Relaxed structures: Al4AsBi3

In Al4AsBi3, a fraction x of the Al atoms was replaced by In. Every composition used one cell of 8 atoms with 4 of these sites, and the atoms and the lattice relaxed.

Al4AsBi3 (Pmm2), relaxed in r2SCAN (our DFT code):
{"group": "Pmm2", "cell": {"a": 4.372, "b": 8.765, "c": 6.182}, "sites": [["Al", "1a", 0, 0, 0.0347], ["Al", "1b", 0, 0.5, 0.9888], ["Al", "2h", 0.5, 0.2296, 0.4871], ["As", "1c", 0.5, 0, 0.2489], ["Bi", "1d", 0.5, 0.5, 0.2526], ["Bi", "2g", 0, 0.2389, 0.7504]]}

Al4AsBi3 (Pmm2), relaxed in N12 (VASP):
{"group": "Pmm2", "cell": {"a": 4.351, "b": 8.725, "c": 6.158}, "sites": [["Al", "1a", 0, 0, 0.0379], ["Al", "1b", 0, 0.5, 0.9875], ["Al", "2h", 0.5, 0.2283, 0.486], ["As", "1c", 0.5, 0, 0.2487], ["Bi", "1d", 0.5, 0.5, 0.2526], ["Bi", "2g", 0, 0.238, 0.7506]]}

Al4AsBi3 (Pmm2), relaxed in HISS (our DFT code):
{"group": "Pmm2", "cell": {"a": 4.344, "b": 8.705, "c": 6.146}, "sites": [["Al", "1a", 0, 0, 0.0338], ["Al", "1b", 0, 0.5, 0.9889], ["Al", "2h", 0.5, 0.2305, 0.4876], ["As", "1c", 0.5, 0, 0.2493], ["Bi", "1d", 0.5, 0.5, 0.252], ["Bi", "2g", 0, 0.2391, 0.7504]]}

Al3InAsBi3 (Pmm2), relaxed in PBEsol (our DFT code):
{"group": "Pmm2", "cell": {"a": 4.448, "b": 8.841, "c": 6.28}, "sites": [["Al", "1b", 0, 0.5, 0.9905], ["Al", "2h", 0.5, 0.235, 0.4881], ["As", "1c", 0.5, 0, 0.2719], ["Bi", "1d", 0.5, 0.5, 0.2465], ["Bi", "2g", 0, 0.2494, 0.7404], ["In", "1a", 0, 0, 0.0341]]}

Al3InAsBi3 (Pmm2), relaxed in N12 (VASP):
{"group": "Pmm2", "cell": {"a": 4.447, "b": 8.84, "c": 6.284}, "sites": [["Al", "1b", 0, 0.5, 0.9896], ["Al", "2h", 0.5, 0.2341, 0.4874], ["As", "1c", 0.5, 0, 0.2746], ["Bi", "1d", 0.5, 0.5, 0.2455], ["Bi", "2g", 0, 0.2502, 0.7396], ["In", "1a", 0, 0, 0.0362]]}

Al3InAsBi3 (Pmm2), relaxed in HSE06 (our DFT code):
{"group": "Pmm2", "cell": {"a": 4.453, "b": 8.849, "c": 6.29}, "sites": [["Al", "1b", 0, 0.5, 0.9903], ["Al", "2h", 0.5, 0.2358, 0.4886], ["As", "1c", 0.5, 0, 0.2729], ["Bi", "1d", 0.5, 0.5, 0.2454], ["Bi", "2g", 0, 0.2499, 0.7404], ["In", "1a", 0, 0, 0.0334]]}

Al2In2AsBi3 (Pmm2), relaxed in PBEsol (our DFT code):
{"group": "Pmm2", "cell": {"a": 4.51, "b": 8.973, "c": 6.365}, "sites": [["Al", "2h", 0.5, 0.2289, 0.4877], ["As", "1c", 0.5, 0, 0.2656], ["Bi", "1d", 0.5, 0.5, 0.2699], ["Bi", "2g", 0, 0.2386, 0.7325], ["In", "1a", 0, 0, 0.0344], ["In", "1b", 0, 0.5, 0.9898]]}

Al2In2AsBi3 (Pmm2), relaxed in N12 (VASP):
{"group": "Pmm2", "cell": {"a": 4.515, "b": 8.987, "c": 6.395}, "sites": [["Al", "2h", 0.5, 0.227, 0.487], ["As", "1c", 0.5, 0, 0.2673], ["Bi", "1d", 0.5, 0.5, 0.2721], ["Bi", "2g", 0, 0.2384, 0.7306], ["In", "1a", 0, 0, 0.0357], ["In", "1b", 0, 0.5, 0.9898]]}

Al2In2AsBi3 (Pmm2), relaxed in HSE06 (our DFT code):
{"group": "Pmm2", "cell": {"a": 4.517, "b": 8.991, "c": 6.384}, "sites": [["Al", "2h", 0.5, 0.2296, 0.4882], ["As", "1c", 0.5, 0, 0.2665], ["Bi", "1d", 0.5, 0.5, 0.2693], ["Bi", "2g", 0, 0.2391, 0.7324], ["In", "1a", 0, 0, 0.0332], ["In", "1b", 0, 0.5, 0.99]]}

Al2In2AsBi3 (Pmm2), relaxed in HISS (our DFT code):
{"group": "Pmm2", "cell": {"a": 4.484, "b": 8.951, "c": 6.347}, "sites": [["Al", "2h", 0.5, 0.2298, 0.4879], ["As", "1c", 0.5, 0, 0.2662], ["Bi", "1d", 0.5, 0.5, 0.2689], ["Bi", "2g", 0, 0.2392, 0.7336], ["In", "1a", 0, 0, 0.0328], ["In", "1b", 0, 0.5, 0.989]]}

Al2In2AsBi3 (Pmm2), relaxed in LDA (CP2K):
{"group": "Pmm2", "cell": {"a": 4.459, "b": 8.882, "c": 6.295}, "sites": [["Al", "2h", 0.5, 0.2305, 0.4884], ["As", "1c", 0.5, 0, 0.2668], ["Bi", "1d", 0.5, 0.5, 0.2686], ["Bi", "2g", 0, 0.239, 0.7327], ["In", "1a", 0, 0, 0.0332], ["In", "1b", 0, 0.5, 0.9893]]}

AlIn3AsBi3 (Pmm2), relaxed in PBEsol (our DFT code):
{"group": "Pmm2", "cell": {"a": 4.528, "b": 9.188, "c": 6.448}, "sites": [["Al", "1a", 0, 0, 0.033], ["As", "1c", 0.5, 0, 0.224], ["Bi", "1d", 0.5, 0.5, 0.262], ["Bi", "2g", 0, 0.2294, 0.7611], ["In", "1b", 0, 0.5, 0.9871], ["In", "2h", 0.5, 0.2246, 0.4859]]}

AlIn3AsBi3 (Pmm2), relaxed in N12 (VASP):
{"group": "Pmm2", "cell": {"a": 4.542, "b": 9.236, "c": 6.487}, "sites": [["Al", "1a", 0, 0, 0.0336], ["As", "1c", 0.5, 0, 0.2218], ["Bi", "1d", 0.5, 0.5, 0.2634], ["Bi", "2g", 0, 0.2279, 0.7621], ["In", "1b", 0, 0.5, 0.9875], ["In", "2h", 0.5, 0.2223, 0.4848]]}

AlIn3AsBi3 (Pmm2), relaxed in HSE06 (our DFT code):
{"group": "Pmm2", "cell": {"a": 4.55, "b": 9.211, "c": 6.462}, "sites": [["Al", "1a", 0, 0, 0.0302], ["As", "1c", 0.5, 0, 0.2246], ["Bi", "1d", 0.5, 0.5, 0.2612], ["Bi", "2g", 0, 0.2301, 0.7605], ["In", "1b", 0, 0.5, 0.9891], ["In", "2h", 0.5, 0.2252, 0.4869]]}

In4AsBi3 (Pmm2), relaxed in PBEsol (our DFT code):
{"group": "Pmm2", "cell": {"a": 4.626, "b": 9.29, "c": 6.562}, "sites": [["As", "1c", 0.5, 0, 0.2481], ["Bi", "1d", 0.5, 0.5, 0.2536], ["Bi", "2g", 0, 0.2398, 0.7507], ["In", "1a", 0, 0, 0.0325], ["In", "1b", 0, 0.5, 0.9892], ["In", "2h", 0.5, 0.2313, 0.4876]]}

In4AsBi3 (Pmm2), relaxed in N12 (VASP):
{"group": "Pmm2", "cell": {"a": 4.656, "b": 9.36, "c": 6.612}, "sites": [["As", "1c", 0.5, 0, 0.2484], ["Bi", "1d", 0.5, 0.5, 0.2539], ["Bi", "2g", 0, 0.2396, 0.7507], ["In", "1a", 0, 0, 0.0336], ["In", "1b", 0, 0.5, 0.9891], ["In", "2h", 0.5, 0.2296, 0.4867]]}

In4AsBi3 (Pmm2), relaxed in HSE06 (our DFT code):
{"group": "Pmm2", "cell": {"a": 4.65, "b": 9.321, "c": 6.581}, "sites": [["As", "1c", 0.5, 0, 0.2484], ["Bi", "1d", 0.5, 0.5, 0.2529], ["Bi", "2g", 0, 0.2404, 0.7504], ["In", "1a", 0, 0, 0.031], ["In", "1b", 0, 0.5, 0.9904], ["In", "2h", 0.5, 0.2318, 0.4883]]}

In4AsBi3 (Pmm2), relaxed in HISS (our DFT code):
{"group": "Pmm2", "cell": {"a": 4.611, "b": 9.254, "c": 6.536}, "sites": [["As", "1c", 0.5, 0, 0.249], ["Bi", "1d", 0.5, 0.5, 0.2527], ["Bi", "2g", 0, 0.2402, 0.7506], ["In", "1a", 0, 0, 0.0312], ["In", "1b", 0, 0.5, 0.9896], ["In", "2h", 0.5, 0.2321, 0.4881]]}
